Relaxed structures: BaFe2Se3

Films of BaFe2Se3 with (001) faces were cut to different thicknesses. Each has the bulk's composition, and bare surfaces. The in-plane lattice was held at the bulk's, and all atoms relaxed.

BaFe2Se3 (Pnma), spin-polarized, not the ground state, relaxed in PBEsol:
{"group": "Pnma", "cell": {"a": 11.603, "b": 5.253, "c": 8.938}, "sites": [["Ba", "4c", 0.1796, 0.25, 0.5249], ["Fe", "8d", 0.0053, 0.5045, 0.8573], ["Se", "4c", 0.099, 0.75, 0.3135], ["Se", "4c", 0.1299, 0.25, 0.0066], ["Se", "4c", 0.147, 0.75, 0.7372]]}

The (001) surface of BaFe2Se3 (Pnma), 4.5 Å film, spin-polarized, not the ground state, relaxed in PBEsol:
12
Lattice="11.6029 0 0 0 5.254 0 0 0 17.3163" pbc="T T F"
Se 7.598 1.313 6.276
Fe 6.002 0.174 7.618
Fe 6.002 2.453 7.618
Ba 9.236 3.94 7.579
Se 3.937 1.313 7.711
Se 0.807 3.94 7.956
Se 6.609 3.94 9.36
Se 9.739 1.313 9.605
Fe 0.201 0.174 9.698
Fe 0.201 2.453 9.698
Ba 3.435 3.94 9.737
Se 1.797 1.313 11.041

The (001) surface of BaFe2Se3 (Pnma), 8.9 Å film, spin-polarized, not the ground state, relaxed in PBEsol:
24
Lattice="11.6029 0 0 0 5.254 0 0 0 21.7853" pbc="T T F"
Se 7.275 1.313 6.276
Ba 9.114 3.94 7.07
Fe 6.031 0.167 7.97
Fe 6.031 2.46 7.97
Se 0.669 3.94 8.088
Se 3.971 1.313 8.207
Se 9.772 1.313 8.73
Se 6.913 3.94 9.6
Fe 11.325 2.635 9.656
Fe 11.325 5.246 9.656
Ba 3.483 3.94 10.207
Se 1.316 1.313 10.578
Se 10.287 3.94 11.207
Ba 8.12 1.313 11.579
Fe 0.278 0.008 12.129
Fe 0.278 2.619 12.129
Se 4.69 1.313 12.186
Se 1.831 3.94 13.056
Se 7.632 3.94 13.578
Se 10.934 1.313 13.697
Fe 5.572 2.794 13.816
Fe 5.572 5.087 13.816
Ba 2.489 1.313 14.715
Se 4.328 3.94 15.51
